Relaxed structures: ZrSn3S7Te

One point defect at a time was put into ZrSn3S7Te: S vacancy (site 3 of 7); Sn vacancy (site 1 of 3); Te-on-Sn antisite (site 3 of 3). The perfect cell has 36 atoms. Its lattice was held, and the atoms relaxed.

ZrSn3S7Te (P3m1), relaxed in r2SCAN+D3(BJ):
{"group": "P3m1", "cell": {"a": 3.71, "c": 24.201}, "sites": [["S", "1a", 0, 0, 0.0063], ["S", "1a", 0, 0, 0.2472], ["S", "1a", 0, 0, 0.4924], ["S", "1b", "1/3", "2/3", 0.3729], ["S", "1b", "1/3", "2/3", 0.8866], ["S", "1c", "2/3", "1/3", 0.1296], ["S", "1c", "2/3", "1/3", 0.6158], ["Sn", "1b", "1/3", "2/3", 0.6756], ["Sn", "1c", "2/3", "1/3", 0.4326], ["Sn", "1c", "2/3", "1/3", 0.9468], ["Te", "1a", 0, 0, 0.7557], ["Zr", "1b", "1/3", "2/3", 0.1885]]}

ZrSn3S7Te (P3m1), relaxed in rVV10:
{"group": "P3m1", "cell": {"a": 3.769, "c": 24.076}, "sites": [["S", "1a", 0, 0, 0.5058], ["S", "1a", 0, 0, 0.7521], ["S", "1a", 0, 0, 0.9917], ["S", "1b", "1/3", "2/3", 0.387], ["S", "1b", "1/3", "2/3", 0.8707], ["S", "1c", "2/3", "1/3", 0.1154], ["S", "1c", "2/3", "1/3", 0.629], ["Sn", "1b", "1/3", "2/3", 0.053], ["Sn", "1b", "1/3", "2/3", 0.5676], ["Sn", "1c", "2/3", "1/3", 0.3256], ["Te", "1a", 0, 0, 0.2408], ["Zr", "1c", "2/3", "1/3", 0.8113]]}

A neutral S vacancy (site 3 of 7) in ZrSn3S7Te (P3m1), 36-atom cell, relaxed in r2SCAN+D3(BJ):
35
Lattice="0 -6.4267 0 5.5657 -3.2134 0 0 0 24.201" pbc="T T T"
Sn 3.715 -2.145 0.623
Sn 5.449 -5.573 1.493
Sn 1.986 -5.146 1.493
S 1.892 -1.092 2.354
S 5.551 -7.626 2.818
S 3.814 -4.208 2.818
Te 3.751 -6.476 5.929
Te 1.919 -3.224 5.929
Te 0.084 -0.049 5.937
Sn 0.058 -4.317 7.849
Sn 3.767 -4.318 7.849
Sn 1.916 -1.106 7.893
S 1.912 -5.375 9.308
S 0.045 -2.181 9.308
S 3.779 -2.182 9.311
S 3.733 -6.441 12.301
S 1.878 -3.226 12.301
S 0.024 -0.014 12.301
Sn 1.877 -5.369 13.747
Sn 0.022 -2.155 13.747
Sn 3.732 -2.155 13.747
S 0.021 -4.296 15.19
S 3.731 -4.297 15.19
S 1.876 -1.083 15.191
S 3.673 -6.407 18.242
S 1.82 -3.191 18.242
S 5.522 -3.188 18.24
Zr 5.529 -7.473 19.66
Zr 3.67 -4.265 19.66
Zr 1.813 -1.047 19.656
S 1.811 -5.338 21.082
S 5.528 -5.326 21.082
S 3.672 -2.12 21.112
S 3.645 -5.944 23.977
S 1.404 -3.398 23.977

A neutral S vacancy (site 3 of 7) in ZrSn3S7Te (P3m1), 36-atom cell, relaxed in rVV10 (doubtful: this method may have relaxed the cell to another structure than the given one):
35
Lattice="0 -6.5288 0 5.6541 -3.2644 0 0 0 24.0758" pbc="T T T"
Sn 3.731 -2.154 0.513
Sn 5.496 -5.63 1.457
Sn 1.97 -5.209 1.457
S 1.905 -1.1 2.334
S 5.57 -7.733 2.802
S 3.828 -4.222 2.802
Te 3.585 -6.743 5.637
Te 1.978 -2.998 5.637
Te 0.364 -0.21 5.663
Sn 0.093 -4.406 7.749
Sn 3.863 -4.407 7.749
Sn 1.983 -1.145 8.247
S 5.599 -5.578 9.356
S 1.976 -5.324 9.356
S 4.011 -2.316 9.359
S 3.802 -6.555 12.249
S 1.923 -3.279 12.249
S 0.045 -0.026 12.25
Sn 1.922 -5.465 13.734
Sn 0.039 -2.197 13.734
Sn 3.804 -2.196 13.734
S 0.034 -4.372 15.21
S 3.803 -4.372 15.21
S 1.919 -1.108 15.219
S 3.724 -6.508 18.14
S 1.844 -3.236 18.14
S 5.603 -3.235 18.137
Zr 5.61 -7.586 19.556
Zr 3.721 -4.33 19.556
Zr 1.832 -1.058 19.561
S 1.831 -5.419 20.985
S 5.608 -5.405 20.985
S 3.727 -2.152 21.022
S 3.662 -5.999 23.772
S 1.372 -3.437 23.772

A neutral Sn vacancy (site 1 of 3) in ZrSn3S7Te (P3m1), 36-atom cell, relaxed in r2SCAN+D3(BJ):
35
Lattice="0 -6.4267 0 5.5657 -3.2134 0 0 0 24.201" pbc="T T T"
Sn 3.697 -8.243 1.153
Sn 1.84 -5.031 1.179
Sn 5.554 -5.031 1.179
S 1.855 -7.176 2.616
S 5.54 -7.176 2.616
S 3.697 -3.937 2.625
Te 3.697 -5.973 5.895
Te 1.626 -4.088 5.883
Te 0.203 -0.875 5.883
Sn 0.134 -4.364 8.355
Sn 1.695 -1.15 8.355
S 3.697 -2.478 8.746
S 1.862 -5.535 9.581
S 5.533 -5.535 9.581
S 3.697 -6.603 12.359
S 1.862 -3.369 12.364
S 5.533 -3.369 12.364
Sn 1.843 -5.51 13.79
Sn 5.552 -5.51 13.79
Sn 3.697 -2.303 13.823
S 5.561 -7.64 15.241
S 3.697 -4.448 15.249
S 1.833 -1.213 15.241
S 5.552 -9.563 18.201
S 3.697 -6.351 18.202
S 1.842 -3.136 18.201
Zr 1.842 -7.415 19.614
Zr 5.553 -7.415 19.614
Zr 3.697 -4.202 19.614
S 3.697 -8.487 21.038
S 1.842 -5.273 21.036
S 5.553 -5.273 21.036
S 5.56 -9.326 23.934
S 3.697 -6.09 23.934
S 1.835 -2.899 23.934

A neutral Sn vacancy (site 1 of 3) in ZrSn3S7Te (P3m1), 36-atom cell, relaxed in rVV10:
35
Lattice="0 -6.5288 0 5.6541 -3.2644 0 0 0 24.0758" pbc="T T T"
Sn 3.756 -8.358 1.146
Sn 1.869 -5.092 1.179
Sn 5.643 -5.092 1.179
S 1.887 -7.273 2.656
S 5.625 -7.273 2.656
S 3.756 -3.97 2.67
Te 3.756 -6.095 5.806
Te 1.622 -4.182 5.803
Te 0.236 -0.917 5.803
Sn 0.121 -4.434 8.353
Sn 1.737 -1.17 8.353
S 3.756 -2.568 8.733
S 1.923 -5.603 9.584
S 5.589 -5.603 9.584
S 3.756 -6.722 12.246
S 1.897 -3.433 12.25
S 5.615 -3.433 12.25
Sn 1.873 -5.606 13.715
Sn 5.639 -5.606 13.715
Sn 3.756 -2.35 13.753
S 5.652 -7.766 15.201
S 3.756 -4.528 15.212
S 1.86 -1.237 15.201
S 5.64 -9.716 18.084
S 3.756 -6.454 18.086
S 1.872 -3.187 18.084
Zr 1.871 -7.531 19.504
Zr 5.641 -7.531 19.504
Zr 3.756 -4.267 19.503
S 3.756 -8.623 20.933
S 1.871 -5.358 20.93
S 5.641 -5.358 20.93
S 5.65 -9.457 23.77
S 3.756 -6.163 23.771
S 1.862 -2.928 23.77

A neutral Te-on-Sn antisite (site 3 of 3) in ZrSn3S7Te (P3m1), 36-atom cell, relaxed in r2SCAN+D3(BJ):
{"group": "P31m", "cell": {"a": 6.427, "c": 24.201}, "sites": [["S", "1a", 0, 0, 0.129], ["S", "1a", 0, 0, 0.6164], ["S", "2b", "1/3", "2/3", 0.129], ["S", "2b", "1/3", "2/3", 0.6165], ["S", "3c", 0, 0.3331, 0.2465], ["S", "3c", 0, 0.3333, 0.0063], ["S", "3c", 0, 0.3457, 0.4939], ["S", "3c", 0, 0.6542, 0.3713], ["S", "3c", 0, 0.6667, 0.8867], ["Sn", "1a", 0, 0, 0.9469], ["Sn", "2b", "1/3", "2/3", 0.4327], ["Sn", "2b", "1/3", "2/3", 0.9469], ["Sn", "3c", 0, 0.6668, 0.6762], ["Te", "1a", 0, 0, 0.4325], ["Te", "3c", 0, 0.3334, 0.7564], ["Zr", "3c", 0, 0.6667, 0.1878]]}

A neutral Te-on-Sn antisite (site 3 of 3) in ZrSn3S7Te (P3m1), 36-atom cell, relaxed in rVV10:
{"group": "P31m", "cell": {"a": 6.529, "c": 24.076}, "sites": [["S", "1a", 0, 0, 0.1286], ["S", "1a", 0, 0, 0.6138], ["S", "2b", "1/3", "2/3", 0.1287], ["S", "2b", "1/3", "2/3", 0.6139], ["S", "3c", 0, 0.3331, 0.2472], ["S", "3c", 0, 0.3333, 0.0083], ["S", "3c", 0, 0.3449, 0.4955], ["S", "3c", 0, 0.6546, 0.3693], ["S", "3c", 0, 0.6667, 0.8847], ["Sn", "1a", 0, 0, 0.947], ["Sn", "2b", "1/3", "2/3", 0.4324], ["Sn", "2b", "1/3", "2/3", 0.947], ["Sn", "3c", 0, 0.6669, 0.6754], ["Te", "1a", 0, 0, 0.4321], ["Te", "3c", 0, 0.3334, 0.76], ["Zr", "3c", 0, 0.6667, 0.1879]]}
